Relaxed structures: Sn3Ge7Si6

One point defect at a time was put into Sn3Ge7Si6: Si vacancy (site 1 of 6); Si-on-Ge antisite (site 4 of 7); Ge interstitial. The perfect cell has 48 atoms. Its lattice was held, and the atoms relaxed.

A neutral Si vacancy (site 1 of 6) in Sn3Ge7Si6 (R3m), 48-atom cell, relaxed in r2SCAN:
47
Lattice="-6.1058 -3.5252 0 -6.1058 3.5252 0 2.0353 -1.1751 -26.6258" pbc="T T T"
Ge -8.186 -0.027 -24.785
Ge 0.046 -0.027 -24.784
Ge -4.07 0.052 -24.785
Si -6.106 -1.175 -24.144
Si -2.035 -1.175 -24.144
Si -4.07 2.35 -23.718
Si -6.106 -1.175 -21.82
Si -2.035 -1.174 -21.82
Ge -4.07 -2.461 -21.267
Ge -6.01 1.23 -21.267
Ge -2.135 1.232 -21.268
Ge -4.071 -2.39 -18.779
Ge -6.072 1.195 -18.779
Ge -2.07 1.195 -18.78
Ge -8.133 0.005 -17.934
Ge -4.071 -0.009 -17.934
Ge -0.009 0.005 -17.933
Sn -8.132 0.006 -15.262
Sn -4.071 -0.011 -15.262
Sn -0.01 0.006 -15.26
Ge -6.106 -1.174 -14.192
Ge -2.036 -1.175 -14.192
Ge -4.07 2.35 -14.22
Sn -4.07 2.35 -11.565
Sn -6.106 -1.174 -11.546
Sn -2.036 -1.176 -11.546
Si -4.072 -2.355 -10.57
Si -6.102 1.178 -10.57
Si -2.038 1.176 -10.57
Sn -4.073 -2.353 -7.96
Sn -6.105 1.179 -7.96
Sn -2.034 1.174 -7.96
Si -8.14 0 -6.988
Si -4.071 -0.001 -6.988
Si -0.001 0 -6.972
Ge -8.14 0 -4.572
Ge -4.07 -0.001 -4.572
Ge -0.001 0 -4.549
Si -6.105 -1.166 -3.791
Si -2.043 -1.18 -3.791
Si -4.062 2.345 -3.792
Si -6.105 -1.162 -1.423
Si -2.046 -1.182 -1.423
Si -4.058 2.343 -1.423
Ge -4.1 -2.368 -0.654
Ge -6.105 1.209 -0.654
Ge -2.004 1.157 -0.654

A neutral Si vacancy (site 1 of 6) in Sn3Ge7Si6 (R3m), 48-atom cell, relaxed in PBEsol (doubtful: it relaxed to a cell whose proportions differ from the given one's by over 8%):
47
Lattice="-6.0964 -3.5198 0 -6.0964 3.5198 0 2.0321 -1.1733 -26.5647" pbc="T T T"
Ge -8.219 -0.053 -24.665
Ge 0.093 -0.054 -24.664
Ge -4.063 0.105 -24.665
Si -6.095 -1.174 -24.104
Si -2.031 -1.174 -24.104
Si -4.062 2.345 -23.296
Si -6.097 -1.173 -21.792
Si -2.032 -1.173 -21.792
Ge -4.064 -2.516 -21.307
Ge -5.95 1.258 -21.307
Ge -2.181 1.259 -21.31
Ge -4.066 -2.398 -18.807
Ge -6.052 1.201 -18.807
Ge -2.08 1.201 -18.808
Ge -8.112 0.011 -17.951
Ge -4.066 -0.02 -17.951
Ge -0.021 0.012 -17.95
Sn -8.112 0.01 -15.278
Sn -4.065 -0.02 -15.278
Sn -0.018 0.011 -15.275
Ge -6.097 -1.172 -14.18
Ge -2.034 -1.174 -14.18
Ge -4.064 2.346 -14.233
Sn -4.063 2.346 -11.569
Sn -6.097 -1.171 -11.531
Sn -2.034 -1.174 -11.531
Si -4.067 -2.356 -10.551
Si -6.09 1.18 -10.551
Si -2.038 1.177 -10.552
Sn -4.069 -2.352 -7.94
Sn -6.094 1.18 -7.94
Sn -2.03 1.172 -7.94
Si -8.127 0.001 -6.96
Si -4.065 -0.002 -6.96
Si -0.002 0.001 -6.934
Ge -8.127 0 -4.539
Ge -4.064 -0.001 -4.539
Ge -0.001 0 -4.503
Si -6.096 -1.159 -3.751
Si -2.044 -1.181 -3.751
Si -4.051 2.339 -3.753
Si -6.095 -1.153 -1.381
Si -2.049 -1.184 -1.381
Si -4.045 2.335 -1.381
Ge -4.104 -2.371 -0.604
Ge -1.989 1.148 -0.604
Ge -6.095 1.22 -0.604

A neutral Si-on-Ge antisite (site 4 of 7) in Sn3Ge7Si6 (R3m), 48-atom cell, relaxed in r2SCAN:
48
Lattice="-6.1058 -3.5252 0 -6.1058 3.5252 0 2.0353 -1.1751 -26.6258" pbc="T T T"
Ge -6.106 -3.523 -24.96
Ge -8.143 -0.001 -24.96
Ge -4.069 -0.001 -24.96
Si -6.106 -1.172 -24.213
Si -2.032 -1.177 -24.213
Si -4.073 2.348 -24.213
Si -6.106 -1.171 -21.86
Si -2.032 -1.177 -21.86
Si -4.074 2.348 -21.86
Ge -4.071 -2.35 -21.125
Ge -6.106 1.175 -21.084
Ge -2.035 1.175 -21.125
Ge -4.071 -2.35 -18.663
Si -6.106 1.175 -18.664
Ge -2.035 1.175 -18.663
Ge -8.108 0.02 -17.882
Ge -4.104 0.019 -17.882
Ge 0 -0.039 -17.882
Sn -8.136 0.003 -15.233
Sn -4.076 0.003 -15.233
Sn 0 -0.006 -15.233
Ge -10.172 -1.173 -14.208
Ge -6.106 -1.18 -14.208
Ge -2.039 -1.173 -14.208
Sn -10.174 -1.174 -11.579
Sn -6.106 -1.178 -11.579
Sn -2.038 -1.174 -11.578
Si -4.07 -2.35 -10.615
Si -6.106 1.175 -10.622
Si -2.035 1.175 -10.615
Sn -4.07 -2.35 -8.024
Sn -6.105 1.175 -8.029
Sn -2.035 1.175 -8.024
Si -8.14 0 -7.066
Si -4.071 0 -7.066
Si 0 -0.001 -7.066
Ge -8.141 0 -4.664
Ge -4.071 0 -4.664
Ge 0 -0.001 -4.664
Si -6.106 -1.175 -3.907
Si -2.035 -1.175 -3.906
Si -4.07 2.35 -3.907
Si -6.106 -1.175 -1.556
Si -2.035 -1.175 -1.554
Si -4.07 2.35 -1.556
Ge -4.071 -2.351 -0.804
Ge -8.141 -2.349 -0.804
Ge -6.105 1.175 -0.804

A neutral Si-on-Ge antisite (site 4 of 7) in Sn3Ge7Si6 (R3m), 48-atom cell, relaxed in PBEsol (doubtful: it relaxed to a cell whose proportions differ from the given one's by over 8%):
48
Lattice="-6.0964 -3.5198 0 -6.0964 3.5198 0 2.0321 -1.1733 -26.5647" pbc="T T T"
Ge -6.096 -3.518 -24.904
Ge -8.13 -0.001 -24.904
Ge -4.062 -0.001 -24.905
Si -6.096 -1.17 -24.164
Si -2.029 -1.175 -24.164
Si -4.067 2.345 -24.164
Si -6.096 -1.169 -21.815
Si -2.028 -1.175 -21.815
Si -4.068 2.344 -21.815
Ge -4.064 -2.347 -21.09
Ge -2.032 1.173 -21.09
Ge -6.096 1.173 -21.047
Ge -4.065 -2.346 -18.628
Si -6.097 1.173 -18.628
Ge -2.032 1.173 -18.628
Ge -8.095 0.02 -17.855
Ge -4.099 0.02 -17.855
Ge 0 -0.039 -17.855
Sn -8.122 0.004 -15.212
Sn -4.07 0.004 -15.212
Sn 0 -0.008 -15.212
Ge -10.156 -1.171 -14.171
Ge -6.096 -1.179 -14.171
Ge -2.037 -1.171 -14.171
Sn -10.158 -1.172 -11.548
Sn -6.097 -1.176 -11.548
Sn -2.035 -1.172 -11.548
Si -4.064 -2.347 -10.579
Si -6.096 1.173 -10.588
Si -2.032 1.173 -10.579
Sn -4.064 -2.347 -7.996
Sn -6.096 1.173 -8.002
Sn -2.032 1.173 -7.996
Si -8.127 0.001 -7.037
Si -4.065 0 -7.037
Si 0 -0.002 -7.037
Ge -8.128 0.001 -4.637
Ge -4.065 0 -4.638
Ge 0 -0.001 -4.637
Si -6.097 -1.173 -3.895
Si -2.033 -1.173 -3.893
Si -4.064 2.347 -3.895
Si -6.097 -1.173 -1.547
Si -2.033 -1.173 -1.544
Si -4.064 2.347 -1.547
Ge -8.129 -2.345 -0.808
Ge -4.066 -2.347 -0.808
Ge -6.096 1.173 -0.809

A neutral Ge interstitial in Sn3Ge7Si6 (R3m), 48-atom cell, relaxed in r2SCAN (doubtful: the result may have an error that comes from the set-up or the analysis):
49
Lattice="-6.1058 -3.5252 0 -6.1058 3.5252 0 2.0353 -1.1751 -26.6258" pbc="T T T"
Ge -7.957 -0.3 -25.026
Ge -3.886 -0.295 -25.023
Ge 0.181 -0.3 -25.022
Si -5.911 -1.479 -24.306
Si -1.846 -1.483 -24.305
Si -3.878 2.051 -24.299
Si -5.865 -1.504 -21.979
Si -1.801 -1.51 -21.977
Si -3.831 2.026 -21.966
Ge -5.861 0.841 -21.265
Ge -1.78 0.833 -21.277
Ge -3.829 -2.676 -21.234
Ge -3.781 -2.722 -18.779
Ge -5.786 0.815 -18.826
Ge -1.747 0.802 -18.841
Ge -7.81 -0.367 -18.1
Ge -3.766 -0.367 -18.022
Ge 0.29 -0.384 -18.011
Ge 0.72 -0.618 -15.596
Sn -8.059 -0.813 -15.536
Sn -3.5 0.23 -15.464
Sn -3.62 -2.691 -13.978
Ge -1.339 -0.569 -14.011
Ge -6.233 -1.825 -13.885
Ge -5.577 0.934 -13.914
Sn -4.158 2.214 -11.744
Sn -2.098 -1.322 -11.433
Sn -6.193 -1.308 -11.254
Si -4.13 -2.58 -10.483
Si -6.111 1.104 -10.481
Si -2.211 1.051 -10.532
Sn -2.077 0.991 -7.957
Sn -4.074 -2.544 -7.922
Sn -6.11 0.997 -7.92
Si -8.139 -0.196 -7
Si -4.078 -0.198 -6.991
Si -0.02 -0.177 -7.012
Ge -8.077 -0.23 -4.622
Ge -4.011 -0.23 -4.615
Ge 0.053 -0.222 -4.629
Si -6.037 -1.408 -3.886
Si -1.966 -1.409 -3.893
Si -4.004 2.12 -3.901
Si -5.993 -1.434 -1.559
Si -8.027 2.091 -1.565
Si -3.959 2.093 -1.571
Ge -10.054 0.91 -0.843
Ge -5.983 0.913 -0.841
Ge -1.915 0.91 -0.842

A neutral Ge interstitial in Sn3Ge7Si6 (R3m), 48-atom cell, relaxed in PBEsol (doubtful: the result may have an error that comes from the set-up or the analysis):
49
Lattice="-6.0964 -3.5198 0 -6.0964 3.5198 0 2.0321 -1.1733 -26.5647" pbc="T T T"
Ge -7.963 -0.288 -24.963
Ge -3.897 -0.284 -24.958
Ge 0.165 -0.286 -24.957
Si -5.924 -1.461 -24.248
Si -1.862 -1.467 -24.248
Si -3.891 2.059 -24.24
Si -5.888 -1.483 -21.92
Si -1.825 -1.49 -21.921
Si -3.853 2.038 -21.907
Ge -3.856 -2.652 -21.194
Ge -1.807 0.846 -21.216
Ge -5.883 0.86 -21.205
Ge -1.787 0.825 -18.771
Ge -5.815 0.852 -18.759
Ge -3.827 -2.698 -18.743
Ge -7.852 -0.332 -18.063
Ge -3.809 -0.352 -17.973
Ge 0.25 -0.347 -17.922
Sn -8.144 -0.81 -15.512
Ge 0.879 -0.638 -15.542
Sn -3.545 0.205 -15.403
Ge -6.175 -1.892 -14.008
Ge -1.305 -0.637 -13.986
Sn -3.51 -2.62 -13.811
Ge -5.646 0.878 -13.824
Sn -4.104 2.171 -11.77
Sn -2.02 -1.331 -11.357
Sn -6.115 -1.345 -11.342
Si -4.074 -2.616 -10.48
Si -6.022 1.048 -10.466
Si -2.149 1.062 -10.526
Sn -2.057 0.994 -7.956
Sn -4.063 -2.547 -7.921
Sn -6.088 0.978 -7.91
Si -8.121 -0.197 -6.983
Si -4.052 -0.203 -6.981
Si -0.012 -0.186 -7.005
Ge -8.058 -0.23 -4.605
Ge -3.994 -0.232 -4.603
Ge 0.058 -0.224 -4.619
Si -6.022 -1.406 -3.883
Si -1.957 -1.407 -3.882
Si -3.994 2.116 -3.895
Si -5.988 -1.427 -1.556
Si -8.019 2.093 -1.556
Si -3.959 2.094 -1.565
Ge -10.046 0.915 -0.845
Ge -5.981 0.917 -0.841
Ge -1.92 0.917 -0.842
